Relaxed structures: Si3N4

A uniaxial stress strained Si3N4 along [001]. Positive strain is tensile. The atoms and the rest of the lattice relaxed, so that the only stress is the imposed one.

Si3N4 (I-43d), -1% uniaxial strain along [001], relaxed in PBE (VASP):
{"group": "I-42d", "cell": {"a": 6.51, "c": 6.423}, "sites": [["N", "16e", 0.0318, 0.7189, 0.4058], ["Si", "4a", 0, 0, 0], ["Si", "8d", 0.1257, 0.25, 0.625]]}

Si3N4 (I-43d), +1% uniaxial strain along [001], relaxed in PBE (VASP):
{"group": "I-42d", "cell": {"a": 6.466, "c": 6.553}, "sites": [["N", "16e", 0.031, 0.7184, 0.4069], ["Si", "4a", 0, 0, 0], ["Si", "8d", 0.1243, 0.25, 0.625]]}

Si3N4 (I-43d), +2% uniaxial strain along [001], relaxed in PBE (VASP):
{"group": "I-42d", "cell": {"a": 6.444, "c": 6.618}, "sites": [["N", "16e", 0.0305, 0.7183, 0.4073], ["Si", "4a", 0, 0, 0], ["Si", "8d", 0.1235, 0.25, 0.625]]}

Si3N4 (I-43d), +2% uniaxial strain along [001], other dimensions held, relaxed in PBE (VASP):
{"group": "I-42d", "cell": {"a": 6.488, "c": 6.618}, "sites": [["N", "16e", 0.0313, 0.7178, 0.4077], ["Si", "4a", 0, 0, 0], ["Si", "8d", 0.1239, 0.25, 0.625]]}
